Computed properties of Co2CuAg4Al (P4mm)

This crystal was modelled from Co2Cu5Al (Pmm2; itself made from Cu by substitution) by replacing 80% of the Cu by Ag in an ordered pattern.

VASP relaxed the cell in r2SCAN, with PBE PAW potentials (Al, Co, Cu, Ag), a 500 eV cutoff, Gaussian smearing of 0.1 eV. A copy was also relaxed with PBEsol (GPAW) and the machine-learned potential MACE-MPA-0.

Computing times, on virtual CPUs of a shared Intel Xeon server
Method | k-points | One run
r2SCAN (VASP) | 15×11×4 | not given
PBEsol (GPAW) | 15×11×4 | 11 min on 8 CPUs
MACE-MPA-0 | n/a | under 1 s on 1 CPU
PBEsol+DMFT (w2dynamics) | 12×12×2 | not given
One run is the wall time to compute the 8-atom cell from scratch, at fixed geometry with those k-points, plus any analysis of its bands, orbitals and charges, which differs between methods. DMFT's k-points and times are for primitive cells, which can have fewer atoms, and one run covers its bands and all the iterations of its loop.

The cell's proportions changed by 81% as it relaxed. A machine-learned potential finds that this structure, once disturbed, distorts and gains at least 13 meV per atom. r2SCAN tends to overstate a metal's moments. The spins were started parallel, and another order may lie lower.

The crystal is tetragonal (P4mm). Its primitive cell in fractional coordinates:
a, b, c = 2.83, 2.83, 14.594 Å; α, β, γ = 90°, 90°, 90°
Al 0.5 0.5 0.3921
Co 0 0 0.4812
Co 0.5 0.5 0.1288
Ag 0 0 0.0008
Ag 0 0 0.7532
Ag 0.5 0.5 0.6078
Ag 0 0 0.2593
Cu 0.5 0.5 0.8768

At 0 K, MACE-MPA-0 finds it unstable, with imaginary vibration in a supercell of 32 atoms (down to 94i cm⁻¹). In r2SCAN it is unstable against its elements.

Method | Formation energy (eV/atom) | Spin moment per atom (μB) | Volume per atom (Å³) | Bulk modulus (GPa)
r2SCAN | 0.156 | 0.36 | 14.61 | n/a
PBEsol | 0.128 | 0.21 | 14.12 | n/a
MACE-MPA-0 | 0.132 | n/a | 14.89 | 108

It has no band gap in r2SCAN, and the states at the Fermi level are mainly Co d. Dynamical mean-field theory (PBEsol+DMFT in w2dynamics; U = 7.3 eV and J = 0.88 eV on Co d) describes the paramagnet at 600 K. Such results depend on U and J. The paramagnet is a metal whose carriers scatter off the localised d electrons of Co, so no mass enhancement is given. It has unscreened d moments of up to 1.8 μB.